Relaxed structures: C7H6N2

In C7H6N2, every N atom was replaced by P or Sb. Each began in the structure of C7H6N2, and the atoms and the lattice relaxed within its symmetry.

C7H6P2 (P21), relaxed in HSE06+D3 (VASP):
{"group": "P2_1", "cell": {"a": 8.205, "b": 5.959, "c": 8.45, "beta": 116.53}, "sites": [["C", "2a", 0.1186, 0.0762, 0.4354], ["C", "2a", 0.2562, 0.2216, 0.5588], ["C", "2a", 0.2789, 0.4305, 0.4924], ["C", "2a", 0.3697, 0.1653, 0.7353], ["C", "2a", 0.4135, 0.5783, 0.6016], ["C", "2a", 0.4728, 0.0173, 0.2253], ["C", "2a", 0.4952, 0.8115, 0.1588], ["H", "2a", 0.095, 0.9147, 0.481], ["H", "2a", 0.216, 0.4857, 0.1764], ["H", "2a", 0.3518, 0.0055, 0.7865], ["H", "2a", 0.366, 0.1305, 0.1409], ["H", "2a", 0.4052, 0.7645, 0.0237], ["H", "2a", 0.4309, 0.7392, 0.5514], ["P", "2a", 0.0018, 0.6478, 0.7791], ["P", "2a", 0.1098, 0.4861, 0.2697]]}

C7H6P2 (P21), relaxed in rVV10 (our DFT code):
{"group": "P2_1", "cell": {"a": 7.945, "b": 5.883, "c": 8.309, "beta": 115.86}, "sites": [["C", "2a", 0.1186, 0.0662, 0.436], ["C", "2a", 0.2559, 0.2182, 0.5602], ["C", "2a", 0.2785, 0.4323, 0.4919], ["C", "2a", 0.3712, 0.1633, 0.7407], ["C", "2a", 0.4142, 0.5858, 0.6032], ["C", "2a", 0.4694, 0.0255, 0.2198], ["C", "2a", 0.4915, 0.8148, 0.1515], ["H", "2a", 0.0957, 0.9015, 0.484], ["H", "2a", 0.2232, 0.4852, 0.1719], ["H", "2a", 0.3531, 0.0002, 0.7933], ["H", "2a", 0.3613, 0.143, 0.134], ["H", "2a", 0.3997, 0.7679, 0.0138], ["H", "2a", 0.4309, 0.7506, 0.552], ["P", "2a", 0.0036, 0.6334, 0.7857], ["P", "2a", 0.1063, 0.4868, 0.2624]]}

C7H6P2 (P21), relaxed in r2SCAN+D3(BJ) (our DFT code):
{"group": "P2_1", "cell": {"a": 7.957, "b": 5.866, "c": 8.308, "beta": 115.35}, "sites": [["C", "2a", 0.1188, 0.0685, 0.4369], ["C", "2a", 0.2554, 0.2184, 0.5604], ["C", "2a", 0.2785, 0.4321, 0.4929], ["C", "2a", 0.3691, 0.1624, 0.7385], ["C", "2a", 0.4135, 0.5842, 0.6026], ["C", "2a", 0.4718, 0.0225, 0.2229], ["C", "2a", 0.4945, 0.8124, 0.1554], ["H", "2a", 0.0947, 0.9044, 0.484], ["H", "2a", 0.2203, 0.494, 0.1741], ["H", "2a", 0.3501, 0.9998, 0.7902], ["H", "2a", 0.3642, 0.1384, 0.1384], ["H", "2a", 0.404, 0.7649, 0.0196], ["H", "2a", 0.4306, 0.7484, 0.5519], ["P", "2a", 0.0011, 0.6383, 0.7814], ["P", "2a", 0.1082, 0.4861, 0.2679]]}
